Trigonal Pb4Zn4S7Se from first principles

This crystal was modelled from Pb4Cd4S7Se (P3m1; itself made from CdS by substitution) by replacing Cd by Zn.

The geometry is from r2SCAN (VASP, 450 eV cutoff) under symmetry constraints. Values from PBEsol (VASP) and the machine-learned potential MACE-MPA-0 follow a separate relaxation.

Computing times, on virtual CPUs of a shared Intel Xeon server
Method | k-points | One run
r2SCAN (VASP) | 7×7×1 | not given
r2SCAN (GPAW) | 7×7×1 | 22 min on 8 CPUs
PBEsol (VASP) | 7×7×1 | not given
MVS (VASP) | 7×7×1 | not given
MACE-MPA-0 | n/a | under 1 s on 1 CPU
One run is the wall time to compute the 16-atom cell from scratch, at fixed geometry with those k-points, plus any analysis of its bands, orbitals and charges, which differs between methods.

A machine-learned potential finds that this structure, once disturbed, distorts and gains at least 61 meV per atom. The formation energy's elemental references include the S8 molecule.

The crystal is trigonal, P3m1 (No. 156), with a = 3.935 Å, c = 31.679 Å. Its sites are S 1b (1/3, 2/3, 0.2139), 1a (0, 0, 0.1178), 1b (1/3, 2/3, 0.4614), 1a (0, 0, 0.3092), 1b (1/3, 2/3, 0.7081), 1a (0, 0, 0.5577), 1a (0, 0, 0.8586); Se 1b (1/3, 2/3, 0.0148); Zn 1b (1/3, 2/3, 0.1367), 1a (0, 0, 0.0413), 1a (0, 0, 0.2321), 1a (0, 0, 0.4799); Pb 1b (1/3, 2/3, 0.3567), 1b (1/3, 2/3, 0.6046), 1b (1/3, 2/3, 0.9058), 1a (0, 0, 0.7552). Pb has 3 S at 2.71 to 2.72 Å.

At 0 K, MACE-MPA-0 finds a vibration that is very soft or unstable.

Property | Method and value
Formation energy (eV/atom) | r2SCAN gives −0.660, PBEsol gives −0.504, MACE-MPA-0 gives −0.543
Volume per atom (Å³) | r2SCAN gives 26.56, PBEsol gives 25.80, MACE-MPA-0 gives 27.55

It has no band gap in r2SCAN.